Li5CoOF5 (Cmmm)

The starting structure is Materials Project mp-752884.

VASP relaxed the atoms and the lattice in PBE+U, with PBE PAW potentials (Li_sv, O, F, Co), a 520 eV cutoff, Gaussian smearing of 0.05 eV, U = 3.32 eV on Co d and 8×4×4 k-points along the computed cell's own vectors. r2SCAN was run once at that geometry, with no U, from the same starting spins. The spins are collinear and spin–orbit coupling is left out, so no moment has an orbital part. An atom's moment is the part within a sphere round it, so the atoms' moments needn't add up to the cell's. In a test, such moments on V to Ni lay typically 0.2 to 0.4 μB from measured ordered moments. In a test, a search of spin orders like the one below ended with antiparallel spins for three in four known antiferromagnets, and with parallel ones for seven in eight ferromagnets.

Computing times, on virtual CPUs of a shared Intel Xeon server
Method | k-points | Work | Runs | Total CPU time
PBE+U (VASP) | 8×4×4 | 1 cell of 24 atoms, relaxed | 8 | 15 h
r2SCAN (VASP) | 8×4×4 | 1 cell of 24 atoms, fixed geometry | 1 | 5.8 h
A total includes any relaxation, mostly from another method's geometry, and further runs for band edges, spin states, other properties or references, whose cells and meshes can differ.

The relaxed crystal lies within 0.1 Å of the higher symmetry P4/mmm. In a test of crystals so near a higher symmetry, about one in twenty had stopped over 1 meV per atom short of its minimum. The PBE+U formation energy is against the pure elements, each relaxed by the same method but with no U on Co. It includes the fitted corrections of Wang et al. (2021) that the Materials Project uses: −0.687 eV for each O, −0.462 eV for each F and −1.638 eV for each Co. In a test on known compounds, such values lay typically 0.05 eV per atom from measured enthalpies, and over 0.18 in one case of ten. It doesn't show whether the crystal is stable against other compounds.

Property | Method and value
Net spin moment of the 24-atom cell | PBE+U gives 6.00 μB, r2SCAN gives 5.88 μB
Formation energy | PBE+U gives −2.838 eV/atom
Volume | PBE+U gives 8.78 Å³ per atom

In PBE+U the state given has parallel spins, and a gap at the computed k-points. Its spins started with sizes of 4 μB on Co. The crystal was first relaxed from a start with parallel spins, and one other pattern of signs was then tried at that geometry. The first state was taken further. The other had antiparallel spins that cancel, and lay 473 meV per atom of Co above it. An order that wasn't tried may lie lower. While the symmetry was kept, the lowest of these states had partly filled d levels and no gap. So it was relaxed again with no symmetry, which lets the d orbitals fill otherwise. That lowered it by 7 meV per atom, and gave the structure and values here. The orders weren't compared again. Any distortions of under 0.02 Å were then averaged out.

The crystal is orthorhombic (Cmmm). Its 24-atom cell in JSON:
{"lattice_angstrom": [[0.0, 0.0, -2.9036], [-5.8157, 0.0, 0.0], [-2.9079, 12.4854, 0.0]], "species": ["Li", "Li", "Li", "Li", "Li", "Li", "Li", "Li", "Li", "Li", "O", "O", "F", "F", "F", "F", "F", "F", "F", "F", "F", "F", "Co", "Co"], "fractional": [[0.0013, 0.0004, 0.9997], [0.0013, 0.5004, 0.9997], [0.0013, 0.3374, 0.3258], [0.0013, 0.8371, 0.3263], [0.0013, 0.1638, 0.673], [0.0013, 0.6635, 0.6735], [0.5013, 0.3304, 0.8392], [0.5013, 0.831, 0.8392], [0.5013, 0.1699, 0.1601], [0.5013, 0.6705, 0.1601], [0.0013, 0.2501, 0.5004], [0.0013, 0.7508, 0.4989], [0.5013, 0.2506, 0.9997], [0.5013, 0.7503, 0.9997], [0.5013, 0.0892, 0.3208], [0.5013, 0.5905, 0.3208], [0.5013, 0.4103, 0.6785], [0.5013, 0.9117, 0.6785], [0.0013, 0.0811, 0.8384], [0.0013, 0.5812, 0.8381], [0.0013, 0.9198, 0.1609], [0.0013, 0.4196, 0.1613], [0.5013, 0.5004, 0.4997], [0.5013, 0.0004, 0.4997]]}

Spin moments in μB, in the same order of atoms:
PBE+U: 0.00 0.00 0.00 0.00 0.00 0.00 0.00 0.00 0.00 0.00 0.16 0.16 0.00 0.00 0.02 0.02 0.02 0.02 0.00 0.00 0.00 0.00 2.75 2.75
r2SCAN: 0.00 0.00 0.00 0.00 0.00 0.00 0.00 0.00 0.00 0.00 0.20 0.20 0.00 0.00 0.02 0.02 0.02 0.02 0.00 0.00 0.00 0.00 2.66 2.66